FePdNi6 (P4/mmm)

The starting structure is that of Ni3Fe (Pm-3m), with half of the Fe replaced by Pd in one ordered arrangement.

How was it computed?
Structure relaxed by PBEsol in the program VASP. Relaxed separately: the machine-learned potential PET-OMat-S.

Computing times, on virtual CPUs of a shared AMD EPYC server
Method | k-points | One run
PBEsol (VASP) | 11×11×5 | 3.7 min on 2 CPUs
PET-OMat-S | n/a | under 1 s on 1 CPU
One run is the wall time to compute the 8-atom cell from scratch, at fixed geometry with those k-points, plus any analysis of its bands, orbitals and charges, which differs between methods.

The density of states is a broadened average over interpolated bands, and can be 20% or more from the value at the Fermi level itself. Bulk FePdNi6 was computed with parallel spins. At its relaxed geometry under PBEsol, one antiparallel start ends within 15 meV per magnetic atom, so the true order is left open.

Where are the atoms?
data_FePdNi6
_symmetry_space_group_name_H-M 'P4/mmm'
_symmetry_Int_Tables_number 123
_cell_length_a 3.542
_cell_length_b 3.542
_cell_length_c 7.047
_cell_angle_alpha 90
_cell_angle_beta 90
_cell_angle_gamma 90
loop_
_atom_site_label
_atom_site_fract_x
_atom_site_fract_y
_atom_site_fract_z
Fe1 0 0 0.5
Ni1 0.5 0.5 0
Ni2 0 0.5 0.2607
Ni3 0.5 0.5 0.5
Pd1 0 0 0

What does the calculation predict?
Property | Method and value
Formation energy (eV/atom) | PBEsol gives −0.024, PET-OMat-S gives −0.033
Spin moment per atom (μB) | PBEsol gives 0.83
Volume per atom (Å³) | PBEsol gives 11.05, PET-OMat-S gives 11.49
Bulk modulus (GPa) | PET-OMat-S gives 187
Density of states at E_F (states/eV per atom) | PBEsol gives 1.15

It has no band gap in PBEsol, and the states at the Fermi level are mainly Ni d.

What is known of its stability?
At 0 K, PET-OMat-S finds no imaginary vibration in a supercell of 32 atoms.